Relaxed structures: Pb3SSe2

One point defect at a time was put into Pb3SSe2: Se-on-Pb antisite (site 2 of 2); Se vacancy; S interstitial. The perfect cell has 30 atoms. Its lattice was held, and the atoms relaxed.

A neutral Se-on-Pb antisite (site 2 of 2) in Pb3SSe2 (Immm), 30-atom cell, relaxed in PBE:
{"group": "C2/m", "cell": {"a": 14.412, "b": 13.044, "c": 10.647, "beta": 119.39}, "sites": [["Pb", "4g", 0, 0.337, 0], ["Pb", "4i", 0.0945, 0.5, 0.3925], ["Pb", "4i", 0.1995, 0, 0.8021], ["Pb", "8j", 0.1, 0.1583, 0.3997], ["Pb", "8j", 0.2031, 0.3455, 0.7966], ["S", "2c", 0, 0, 0.5], ["S", "4i", 0.1094, 0.5, 0.9123], ["S", "4i", 0.2316, 0, 0.3282], ["Se", "2a", 0, 0, 0], ["Se", "4h", 0, 0.3223, 0.5], ["Se", "8j", 0.0875, 0.1484, 0.9126], ["Se", "8j", 0.1995, 0.3308, 0.3004]]}

A neutral Se vacancy in Pb3SSe2 (Immm), 30-atom cell, relaxed in PBE:
29
Lattice="3.078 -6.5156 -6.5221 3.078 -6.5156 6.5221 -6.156 -8.6875 0" pbc="T T T"
Pb -3.055 -15.197 -4.435
Se -0.073 -10.884 -4.334
Se -3.09 -13.073 -2.164
Se 3.09 -12.99 -2.164
Se -3.092 -8.715 -2.222
Se 3.078 -8.687 -2.186
Pb 0.007 -17.377 -2.102
Pb 0 -13.031 -2.074
Pb -0.007 -8.685 -2.102
Pb 0.012 -4.325 -2.113
S -0.016 -19.592 -0.036
S -0.015 -15.234 0.014
Pb 3.075 -15.192 0.001
Pb -3.075 -10.87 0.001
S 0.015 -10.828 0.014
Pb -3.078 -6.516 -0.021
S 0.016 -6.471 -0.036
S 0 -2.172 -0.011
Pb 3.064 -10.766 0.066
Pb 3.092 -6.609 0.066
Pb -0.078 -17.404 2.093
Pb 0 -13.031 2.087
Pb 0.078 -8.659 2.093
Pb -0.023 -4.35 2.088
Se -3.088 -13.049 2.191
Se 3.088 -13.014 2.191
Se -3.005 -8.663 2.189
Se 0.014 -10.832 4.301
Pb 3.066 -6.534 4.409

A neutral S interstitial in Pb3SSe2 (Immm), 30-atom cell, relaxed in PBE:
{"group": "P-1", "cell": {"a": 9.719, "b": 9.719, "c": 10.647, "alpha": 68.66, "beta": 68.66, "gamma": 84.3}, "sites": [["Pb", "1b", 0, 0, 0.5], ["Pb", "2i", 0.061, 0.7188, 0.8861], ["Pb", "2i", 0.1416, 0.4665, 0.2957], ["Pb", "2i", 0.2176, 0.2179, 0.6627], ["Pb", "2i", 0.2729, 0.9362, 0.11], ["Pb", "2i", 0.3389, 0.6595, 0.5001], ["Pb", "2i", 0.3998, 0.3967, 0.9048], ["Pb", "2i", 0.4656, 0.1401, 0.2962], ["S", "2i", 0.098, 0.9802, 0.9289], ["S", "2i", 0.1955, 0.1988, 0.2062], ["S", "2i", 0.4161, 0.4112, 0.3786], ["Se", "2i", 0.0684, 0.7306, 0.4018], ["Se", "2i", 0.13, 0.4485, 0.7965], ["Se", "2i", 0.2735, 0.9243, 0.5945], ["Se", "2i", 0.3347, 0.6666, 0.0006], ["Se", "2i", 0.4663, 0.1338, 0.7961]]}
